Trigonal Ir3Co4 from first principles

The starting structure is that of Co (Fm-3m), with 3/7 of the Co replaced by Ir in one ordered arrangement.

Method
PBEsol: plane-wave DFT, gave the structure
MACE-MPA-0: machine-learned potential, relaxed for itself
r2SCAN: meta-GGA DFT, relaxed for itself

Computing times, on virtual CPUs of a shared AMD EPYC server
Method | k-points | One run
PBEsol | 16×16×16 | 3.2 min on 4 CPUs
r2SCAN | 16×16×16 | 2 min on 8 CPUs
MACE-MPA-0 | n/a | under 1 s on 1 CPU
One run is the wall time to compute the 7-atom cell from scratch, at fixed geometry with those k-points, plus any analysis of its bands, orbitals and charges, which differs between methods.

The density of states is a broadened average over interpolated bands, and can be 20% or more from the value at the Fermi level itself. Bulk Ir3Co4 was computed with parallel spins. At its relaxed geometry under PBEsol, the lower of two antiparallel starts ends within 15 meV per magnetic atom, so the true order is left open.

Properties
Formation energy (eV/atom): PBEsol gives 0.085, MACE-MPA-0 gives 0.076
Spin moment per atom (μB): PBEsol gives 0.94, r2SCAN gives 1.21
Volume per atom (Å³): PBEsol gives 12.27, MACE-MPA-0 gives 12.80
Bulk modulus (GPa): MACE-MPA-0 gives 266
Density of states at E_F (states/eV per atom): PBEsol gives 1.21, r2SCAN gives 0.96
Highest phonon at Γ (cm⁻¹): PBEsol gives 286, MACE-MPA-0 gives 229

It has no band gap in PBEsol, and the states at the Fermi level are mainly Co d and Ir d.

Stability
At 0 K, PBEsol finds no imaginary vibration at the zone centre. In PBEsol it is unstable against its elements.

Structure
Trigonal, R3m (No. 160, hexagonal axes), with a = 2.623 Å, c = 43.230 Å
Co 3a (0, 0, 0.7182), 3a (0, 0, 0.4291), 3a (0, 0, 0.1399), 3a (0, 0, 0.5700)
Ir 3a (0, 0, 0.0033), 3a (0, 0, 0.8553), 3a (0, 0, 0.2842)